Relaxed structures: Sc3Sn

In Sc3Sn, every Sn atom was replaced by Si, Co, In or Pb. Each began in the structure of Sc3Sn, and the atoms and the lattice relaxed within its symmetry.

Sc3Sn (P63/mmc), relaxed in r2SCAN+rVV10 (our DFT code):
{"group": "P6_3/mmc", "cell": {"a": 6.397, "c": 5.095}, "sites": [["Sc", "6h", 0.169, 0.338, 0.75], ["Sn", "2c", "1/3", "2/3", 0.25]]}

Sc3Si (P63/mmc), relaxed in r2SCAN (our DFT code):
{"group": "P6_3/mmc", "cell": {"a": 6.166, "c": 4.832}, "sites": [["Sc", "6h", 0.174, 0.348, 0.75], ["Si", "2c", "1/3", "2/3", 0.25]]}

Sc3Si (P63/mmc), relaxed in PBEsol (our DFT code):
{"group": "P6_3/mmc", "cell": {"a": 6.077, "c": 4.801}, "sites": [["Sc", "6h", 0.174, 0.348, 0.75], ["Si", "2c", "1/3", "2/3", 0.25]]}

Sc3Si (P63/mmc), relaxed in r2SCAN+rVV10 (our DFT code):
{"group": "P6_3/mmc", "cell": {"a": 6.148, "c": 4.82}, "sites": [["Sc", "6h", 0.174, 0.3479, 0.75], ["Si", "2c", "1/3", "2/3", 0.25]]}

Sc3Si (P63/mmc), relaxed in HSE06 (our DFT code):
{"group": "P6_3/mmc", "cell": {"a": 6.192, "c": 4.831}, "sites": [["Sc", "6h", 0.1733, 0.3465, 0.75], ["Si", "2c", "1/3", "2/3", 0.25]]}

Sc3Co (P63/mmc), unstable to distortion according to a learned potential, relaxed in PBEsol (our DFT code):
{"group": "P6_3/mmc", "cell": {"a": 6.313, "c": 4.281}, "sites": [["Co", "2c", "1/3", "2/3", 0.25], ["Sc", "6h", 0.1817, 0.3634, 0.75]]}

Sc3Co (P63/mmc), unstable to distortion according to a learned potential, relaxed in r2SCAN+rVV10 (our DFT code):
{"group": "P6_3/mmc", "cell": {"a": 6.402, "c": 4.274}, "sites": [["Co", "2c", "1/3", "2/3", 0.25], ["Sc", "6h", 0.1827, 0.3654, 0.75]]}

Sc3Co (P63/mmc), unstable to distortion according to a learned potential, relaxed in HSE06 (our DFT code) (doubtful: it relaxed to a cell whose proportions differ from the given one's by over 8%):
{"group": "P6_3/mmc", "cell": {"a": 6.867, "c": 3.952}, "sites": [["Co", "2c", "1/3", "2/3", 0.25], ["Sc", "6h", 0.1905, 0.3809, 0.75]]}

Sc3In (P63/mmc), relaxed in r2SCAN+rVV10 (our DFT code):
{"group": "P6_3/mmc", "cell": {"a": 6.414, "c": 5.159}, "sites": [["In", "2c", "1/3", "2/3", 0.25], ["Sc", "6h", 0.1687, 0.3374, 0.75]]}

Sc3Pb (P63/mmc), relaxed in r2SCAN (our DFT code):
{"group": "P6_3/mmc", "cell": {"a": 6.481, "c": 5.173}, "sites": [["Pb", "2c", "1/3", "2/3", 0.25], ["Sc", "6h", 0.1666, 0.3332, 0.75]]}

Sc3Pb (P63/mmc), relaxed in r2SCAN+rVV10 (our DFT code):
{"group": "P6_3/mmc", "cell": {"a": 6.453, "c": 5.159}, "sites": [["Pb", "2c", "1/3", "2/3", 0.25], ["Sc", "6h", 0.1668, 0.3336, 0.75]]}

Sc3Pb (P63/mmc), relaxed in HSE06 (our DFT code):
{"group": "P6_3/mmc", "cell": {"a": 6.513, "c": 5.15}, "sites": [["Pb", "2c", "1/3", "2/3", 0.25], ["Sc", "6h", 0.1654, 0.3307, 0.75]]}

Sc3Pb (P63/mmc), relaxed in LDA (SIESTA):
{"group": "P6_3/mmc", "cell": {"a": 6.337, "c": 5.058}, "sites": [["Pb", "2c", "1/3", "2/3", 0.25], ["Sc", "6h", 0.1659, 0.3317, 0.75]]}

Sc3Co (P63/mmc), held on the lattice of Sc3Sn, spin-polarized, relaxed in PBEsol (our DFT code):
{"group": "P6_3/mmc", "cell": {"a": 6.339, "c": 5.057}, "sites": [["Co", "2c", "1/3", "2/3", 0.25], ["Sc", "6h", 0.1749, 0.3499, 0.75]]}

Sc3Co (P63/mmc), held on the lattice of Sc3Sn, spin-polarized, relaxed in r2SCAN+rVV10 (our DFT code) (doubtful):
{"group": "P6_3/mmc", "cell": {"a": 6.397, "c": 5.095}, "sites": [["Co", "2c", "1/3", "2/3", 0.25], ["Sc", "6h", 0.1734, 0.3467, 0.75]]}

Sc3Co (P63/mmc), held on the lattice of Sc3Sn, spin-polarized, relaxed in HSE06 (our DFT code):
{"group": "P6_3/mmc", "cell": {"a": 6.433, "c": 5.102}, "sites": [["Co", "2c", "1/3", "2/3", 0.25], ["Sc", "6h", 0.1718, 0.3437, 0.75]]}
